Trigonal LuSc2S3 from first principles

LuSc2S3 was derived from YSc2S3 (P-3m1) by replacing Y by Lu.

r2SCAN: meta-GGA DFT (our DFT code), gave the structure
PBEsol: plane-wave DFT (our DFT code), relaxed for itself

Computing times, on virtual CPUs of a shared AMD EPYC server
Method | k-points | One run
r2SCAN (our DFT code) | 11×11×4 | 29 s on 1 CPU
PBEsol (our DFT code) | 11×11×4 | 22 s on 1 CPU
r2SCAN+SOC (our DFT code) | 11×11×4 | 72 s on 1 CPU
MS1 (VASP) | 11×11×4 | not given
HSE06 (our DFT code) | 9×9×3 | 81 s on 2 CPUs
One run is the wall time to compute the 6-atom cell from scratch, at fixed geometry with those k-points, plus any analysis of its bands, orbitals and charges, which differs between methods.

The formation energy's elemental references include the S8 molecule. The plasma energy is the unscreened one, from the bands' slopes on the Fermi surface, which was sampled on a fine grid of its own, and not on the k-mesh. It is not the plasmon's energy, which is shifted by transitions between bands. Among metals that have been measured, Drude fits to optical data mostly come within 10% of such values for simple and noble metals. They are up to about 40% lower for transition metals and their compounds, and lower still for strongly correlated ones. The mean over directions is a root mean square. The resistivity is only the part that phonons cause in a perfect, ordered crystal, by the Boltzmann equation with harmonic phonons and no thermal expansion. In tests, half of 74 compounds measured 1.1 to 2 times r2SCAN's value, or 1.2 to 2.1 times PBEsol's, in part from their defects. A quarter measured more, carbides often several times as much, and a few about a third less than was computed. With a mean free path under about 3 nm a real metal's resistivity begins to saturate. That is left out, and may be why PBEsol puts titanium's and vanadium's about 25% high. Vanadium's is 60% high in r2SCAN, which makes its coupling too strong. The mean over directions is the inverse of the mean conductivity, and is near a polycrystal's value.

Property | r2SCAN | PBEsol
Formation energy (eV/atom) | −2.131 | −2.001
Volume per atom (Å³) | 18.24 | 17.61
Resistivity from phonons at 300 K (mean over directions), in μΩ cm | n/a | 26.5
Drude plasma energy (mean over directions), in eV | 6.37 | 6.46

It has no band gap in r2SCAN, and the states at the Fermi level are mainly Sc d. It has none in HSE06 either.

At 0 K, r2SCAN finds an imaginary vibration in a supercell of 300 atoms, which may only come from too few k-points, though PBEsol finds no imaginary vibration in a supercell of 192 atoms.

The crystal is trigonal (P-3m1). Its primitive cell in extended XYZ format, in Å:
6
Lattice="3.7257 0 0 -1.8628 3.2265 0 0 0 9.1021" pbc="T T T"
S 0 0 4.551
S 0 2.151 7.526
S 1.863 1.076 1.576
Sc 0 2.151 3.083
Sc 1.863 1.076 6.019
Lu 0 0 0